Computed properties of HfSiN2O (Cc)

HfSiN2O was derived from TiSiN2O (Cc; itself made from Si2N2O by substitution) by replacing Ti by Hf.

VASP relaxed the cell in PBE, with PBE PAW potentials (N, O, Si, Hf_pv), a 520 eV cutoff, Gaussian smearing of 0.02 eV. That geometry also served for r2SCAN (VASP). A copy was also relaxed with the machine-learned potential SevenNet-0+D3(BJ).

Computing times, on virtual CPUs of a shared server
Method | k-points | One run
PBE (VASP) | 5×5×5 | 2.3 min on 1 CPU
r2SCAN (VASP) | 5×5×5 | 3.9 min on 2 CPUs
SevenNet-0+D3(BJ) | n/a | under 1 s on 1 CPU
One run is the wall time to compute the 10-atom cell from scratch, at fixed geometry with those k-points, plus any analysis of its bands, orbitals and charges, which differs between methods.

The crystal is monoclinic (Cc). Its primitive cell in extended XYZ format, in Å:
10
Lattice="5.0422 -2.8375 0.0645 5.0422 2.8375 0.0645 0.0683 0 5.3721" pbc="T T T"
N 2.326 0.259 2.884
N 7.724 -0.556 0.912
N 2.292 -0.259 0.198
N 7.758 0.556 3.598
O 5.196 -1.606 1.457
O 5.23 1.606 4.143
Si 1.766 0.942 1.387
Si 1.8 -0.942 4.073
Hf 3.293 1.628 4.324
Hf 3.259 -1.628 1.638

Hf has 3 N at 2.02 to 2.21 and 1 O at 1.95 Å; Si has 3 N at 1.71 to 1.77 and 1 O at 1.64 Å.

Property | Method and value
Band gap (eV) | PBE gives 3.82, r2SCAN gives 4.13
Formation energy (eV/atom) | PBE gives −1.858, SevenNet-0+D3(BJ) gives −1.932
Volume per atom (Å³) | PBE gives 15.37, SevenNet-0+D3(BJ) gives 15.14
Bulk modulus (GPa) | SevenNet-0+D3(BJ) gives 130
Harmonic-mean electron mass (m_e) | PBE gives 0.831

In PBE the gap is direct; the valence edge is mainly N p and O p; the conduction edge is mainly Hf d.

At 0 K, SevenNet-0+D3(BJ) finds no imaginary vibration in a supercell of 80 atoms.